LiNa2CuS2 (P-6m2)

LiNa2CuS2 was modelled from LiAg2CuSe2 (P-6m2; itself made from KCuSe by substitution) by replacing Ag by Na, then replacing Se by S.

The geometry is from PBEsol (Quantum ESPRESSO, 45 Ry cutoff) under symmetry constraints. Single-point runs followed with the hybrid HSEsol (our DFT code). Values from the machine-learned potential PET-OMat-S and AM05 (VASP) follow a separate relaxation.

Computing times, on virtual CPUs of a shared Intel Xeon (Granite Rapids) server
Method | k-points | One run
PBEsol (Quantum ESPRESSO) | 7×7×3 | 92 s on 1 CPU
AM05 (VASP) | 7×7×3 | not given
HSEsol (our DFT code) | 4×4×2 | not given
PET-OMat-S | n/a | under 1 s on 1 CPU
One run is the wall time to compute the 6-atom cell from scratch, at fixed geometry with those k-points, plus any analysis of its bands, orbitals and charges, which differs between methods.

The formation energy's elemental references include the S8 molecule.

The crystal is hexagonal (P-6m2). Its primitive cell in JSON:
{"lattice_angstrom": [[3.9425, 0.0, 0.0], [-1.9712, 3.4143, 0.0], [0.0, 0.0, 7.7519]], "species": ["Li", "Cu", "S", "S", "Na", "Na"], "fractional": [[0.0, 0.0, 0.5], [0.6667, 0.3333, 0.0], [0.0, 0.0, 0.0], [0.6667, 0.3333, 0.5], [0.3333, 0.6667, 0.7459], [0.3333, 0.6667, 0.2541]]}

At 0 K, PBEsol in our DFT code finds no imaginary vibration at the zone centre.

Property | Method and value
Band gap (eV) | PBEsol gives 0.60, HSEsol gives 1.83, AM05 gives 0.62
Formation energy (eV/atom) | PBEsol gives −0.914, PET-OMat-S gives −0.914
Volume per atom (Å³) | PBEsol gives 17.39, PET-OMat-S gives 18.09, AM05 gives 17.80
Bulk modulus (GPa) | PET-OMat-S gives 40
Harmonic-mean electron mass (m_e) | PBEsol gives 0.141
Shear modulus (GPa) | PET-OMat-S gives 24

In PBEsol the gap is direct; the valence edge is mainly Cu d and S p; the conduction edge is mainly Na s, S s and Cu s.